Relaxed structures: W2C

Superlattices of W2C and W2B were built with (100) interfaces. Each has n planes of C and then n of B, and n was varied. Each stands free: its atoms and lattice relaxed, so the two kinds of layer share one in-plane lattice. The two pure crystals are given unstrained, in the same structure.

W2C (Pbcn), relaxed in r2SCAN (VASP):
{"group": "Pbcn", "cell": {"a": 4.714, "b": 6.098, "c": 5.217}, "sites": [["C", "4c", 0, 0.3792, 0.75], ["W", "8d", 0.2446, 0.1239, 0.581]]}

W4BC (P2/c), 1 + 1 superlattice, relaxed in PBEsol (VASP):
{"group": "P2/c", "cell": {"a": 4.719, "b": 6.09, "c": 5.264, "beta": 90.0}, "sites": [["B", "2e", 0, 0.3775, 0.25], ["C", "2f", 0.5, 0.1206, 0.75], ["W", "4g", 0.2425, 0.1172, 0.0774], ["W", "4g", 0.2648, 0.3793, 0.5794]]}

W4BC (Pca21), 2 + 2 superlattice, relaxed in PBEsol (VASP):
{"group": "Pca2_1", "cell": {"a": 6.086, "b": 9.451, "c": 5.258}, "sites": [["B", "4a", 0.1283, 0.6268, 0.7498], ["C", "4a", 0.1288, 0.1232, 0.7503], ["W", "4a", 0.1283, 0.9956, 0.4194], ["W", "4a", 0.1293, 0.7586, 0.0793], ["W", "4a", 0.1329, 0.2528, 0.0776], ["W", "4a", 0.1333, 0.4928, 0.4237]]}

W2B (Pbcn), relaxed in r2SCAN (VASP):
{"group": "Pbcn", "cell": {"a": 4.746, "b": 6.148, "c": 5.373}, "sites": [["B", "4c", 0, 0.3799, 0.75], ["W", "8d", 0.2316, 0.1148, 0.5743]]}

W2B (Pbcn), relaxed in PBEsol (VASP):
{"group": "Pbcn", "cell": {"a": 4.741, "b": 6.118, "c": 5.341}, "sites": [["B", "4c", 0, 0.38, 0.75], ["W", "8d", 0.2323, 0.1159, 0.5747]]}
